Crystal record: TiCr2VC2 (P63/mmc)

TiCr2VC2 was derived from TiCr2AlC2 (P63/mmc) by replacing Al by V.

How was it computed?
Structure relaxed by PBEsol in our DFT code. Relaxed separately: the machine-learned potential PET-OMat-S.

Computing times, on virtual CPUs of a shared AMD EPYC server
Method | k-points | One run
PBEsol (our DFT code) | 12×12×2 | 77 s on 1 CPU
r2SCAN (VASP) | 12×12×2 | not given
OFR2 (VASP) | 12×12×2 | not given
PET-OMat-S | n/a | under 1 s on 1 CPU
PBEsol+DMFT (w2dynamics) | 18×18×2 | not given
One run is the wall time to compute the 12-atom cell from scratch, at fixed geometry with those k-points, plus any analysis of its bands, orbitals and charges, which differs between methods. DMFT's k-points and times are for primitive cells, which can have fewer atoms, and one run covers its bands and all the iterations of its loop.

A machine-learned potential finds that this structure, once disturbed, distorts and gains at least 50 meV per atom. The formation energy's elemental references include diamond-cubic C. The density of states is a broadened average over interpolated bands, and can be 20% or more from the value at the Fermi level itself. The spins were started parallel, and another order may lie lower.

What does the calculation predict?
Formation energy (eV/atom): PBEsol gives −0.278, PET-OMat-S gives −0.258
Spin moment per atom (μB): PBEsol gives 0.05
Volume per atom (Å³): PBEsol gives 10.39, PET-OMat-S gives 10.75
Density of states within 0.4 eV of E_F (states/eV per atom): PBEsol gives 0.87

It has no band gap in PBEsol, and the states at the Fermi level are mainly Cr d and V d. The hybrid HSE06 in our DFT code has no result, as its electronic state failed the program's own checks. The hybrid HSEsol in our DFT code has no result, as its electronic state failed the program's own checks. Dynamical mean-field theory (PBEsol+DMFT in w2dynamics; U = 4.5 eV and J = 0.7 eV on Cr d; U = 3.7 eV and J = 0.57 eV on Ti d; U = 4.9 eV and J = 0.64 eV on V d) describes the paramagnet at 600 K. Such results depend on U and J. The paramagnet is a Fermi liquid. It has a mass enhancement of 1.4 and no large unscreened d moment.

What is known of its stability?
At 0 K, PBEsol finds a vibration that is very soft or unstable.

Where are the atoms?
The crystal is hexagonal, P63/mmc (No. 194), with a = 2.849 Å, c = 17.737 Å. Its sites are C 4f (2/3, 1/3, 0.0753); V 2b (0, 0, 1/4); Ti 2a (0, 0, 0); Cr 4f (1/3, 2/3, 0.1329).